Relaxed structures: BaSn2O3

Films of BaSn2O3 were cut with (001) or (100) faces. Each has the bulk's composition, and bare surfaces. Indices refer to the conventional cell of the ordered crystal (Imma). The in-plane lattice was held at the bulk's, and all atoms relaxed.

BaSn2O3 (Imma), relaxed in r2SCAN (VASP):
{"group": "Imma", "cell": {"a": 6.205, "b": 8.112, "c": 10.252}, "sites": [["Ba", "4e", 0, 0.25, 0.0457], ["O", "4e", 0, 0.25, 0.3133], ["O", "8f", 0.2214, 0, 0.5], ["Sn", "8h", 0, 0.002, 0.6548]]}

BaSn2O3 (Imma), relaxed in PBEsol (GPAW):
{"group": "Imma", "cell": {"a": 6.143, "b": 8.053, "c": 10.261}, "sites": [["Ba", "4e", 0, 0.25, 0.0504], ["O", "4e", 0, 0.25, 0.3128], ["O", "8f", 0.2235, 0, 0.5], ["Sn", "8h", 0, 0.0038, 0.6543]]}

The (001) surface of BaSn2O3 (Imma), 15.4 Å film, relaxed in r2SCAN (VASP):
36
Lattice="6.2062 0 0 0 8.1144 0 0 0 27.161" pbc="T T F"
Sn 0 4.076 6.763
Sn 0 8.095 6.763
O 0 6.086 6.896
Ba 3.103 6.086 8.297
O 1.402 0.07 8.384
O 4.805 0.07 8.384
O 1.402 3.987 8.384
O 4.805 3.987 8.384
Ba 3.103 2.029 8.975
Sn 0 0.002 9.936
Sn 0 4.055 9.936
O 0 2.029 10.369
O 3.103 2.029 11.707
Sn 3.103 4.073 11.999
Sn 3.103 8.099 11.999
Ba 0 2.029 13.068
O 1.728 0 13.58
O 4.478 0 13.58
O 1.728 4.057 13.58
O 4.478 4.057 13.58
Ba 0 6.086 14.093
Sn 3.103 0.015 15.162
Sn 3.103 4.042 15.162
O 3.103 6.086 15.454
O 0 6.086 16.792
Sn 0 4.059 17.225
Sn 0 8.112 17.225
Ba 3.103 6.086 18.186
O 1.402 4.127 18.777
O 4.805 4.127 18.777
O 1.402 8.045 18.777
O 4.805 8.045 18.777
Ba 3.103 2.029 18.863
O 0 2.029 20.265
Sn 0 0.019 20.398
Sn 0 4.038 20.398

The (001) surface of BaSn2O3 (Imma), 15.4 Å film, relaxed in PBEsol (GPAW):
36
Lattice="6.1391 0 0 0 8.0529 0 0 0 27.161" pbc="T T F"
Sn 0 0.007 6.766
Sn 0 4.019 6.766
O 0 6.04 6.768
Ba 3.07 6.04 8.119
O 1.399 0.047 8.382
O 4.74 0.047 8.382
O 1.399 3.979 8.382
O 4.74 3.979 8.382
Ba 3.07 2.013 9.026
Sn 0 4.046 9.937
Sn 0 8.033 9.937
O 0 2.013 10.349
O 3.07 2.013 11.7
Sn 3.07 4.06 12.002
Sn 3.07 8.019 12.002
Ba 0 2.013 13.017
O 1.695 0 13.58
O 4.444 0 13.58
O 1.695 4.026 13.58
O 4.444 4.026 13.58
Ba 0 6.04 14.144
Sn 3.07 0.033 15.159
Sn 3.07 3.993 15.159
O 3.07 6.04 15.461
O 0 6.04 16.812
Sn 0 0.02 17.224
Sn 0 4.007 17.224
Ba 3.07 6.04 18.135
O 1.399 4.074 18.779
O 4.74 4.074 18.779
O 1.399 8.005 18.779
O 4.74 8.005 18.779
Ba 3.07 2.013 19.042
O 0 2.013 20.393
Sn 0 4.034 20.395
Sn 0 8.046 20.395

The (100) surface of BaSn2O3 (Imma), 9.2 Å film, relaxed in r2SCAN (VASP):
36
Lattice="8.1144 0 0 0 10.2397 0 0 0 21.8824" pbc="T T F"
O 0 0 6.501
O 4.057 0 6.501
Sn 4.059 1.55 7.76
Sn 8.112 1.55 7.76
Sn 0.002 8.69 7.76
Sn 4.055 8.69 7.76
O 6.086 2.035 8.047
O 2.029 8.205 8.047
Ba 6.086 4.551 8.132
Ba 2.029 5.689 8.132
O 0 0 9.227
O 4.057 0 9.227
O 0 5.12 9.572
O 4.057 5.12 9.572
Ba 6.086 0.467 10.941
O 6.086 3.436 10.941
Sn 0.045 3.493 10.941
Sn 4.012 3.493 10.941
Sn 4.102 6.747 10.941
Sn 8.069 6.747 10.941
O 2.029 6.804 10.941
Ba 2.029 9.772 10.941
O 0 5.12 12.31
O 4.057 5.12 12.31
O 0 0 12.656
O 4.057 0 12.656
O 6.086 2.035 13.836
Ba 6.086 4.551 13.75
Ba 2.029 5.689 13.75
O 2.029 8.205 13.836
Sn 4.059 1.55 14.123
Sn 8.112 1.55 14.123
Sn 0.002 8.69 14.123
Sn 4.055 8.69 14.123
O 0 0 15.381
O 4.057 0 15.381

The (100) surface of BaSn2O3 (Imma), 9.2 Å film, relaxed in PBEsol (GPAW):
36
Lattice="8.0529 0 0 0 10.274 0 0 0 21.8824" pbc="T T F"
O 0 0 6.543
O 4.026 0 6.543
Sn 0.012 1.542 7.811
Sn 4.014 1.542 7.811
Sn 4.039 8.732 7.811
Sn 8.041 8.732 7.811
O 6.04 2.027 8.092
O 2.013 8.247 8.092
Ba 6.04 4.526 8.163
Ba 2.013 5.748 8.163
O 0 0 9.273
O 4.026 0 9.273
O 0 5.137 9.573
O 4.026 5.137 9.573
Ba 6.04 0.562 10.941
Sn 0.069 3.51 10.941
Sn 3.957 3.51 10.941
O 6.04 3.452 10.941
O 2.013 6.822 10.941
Sn 4.095 6.764 10.941
Sn 7.984 6.764 10.941
Ba 2.013 9.712 10.941
O 0 5.137 12.309
O 4.026 5.137 12.309
O 0 0 12.61
O 4.026 0 12.61
Ba 6.04 4.526 13.72
Ba 2.013 5.748 13.72
O 6.04 2.027 13.791
O 2.013 8.247 13.791
Sn 0.012 1.542 14.072
Sn 4.014 1.542 14.072
Sn 4.039 8.732 14.072
Sn 8.041 8.732 14.072
O 0 0 15.339
O 4.026 0 15.339
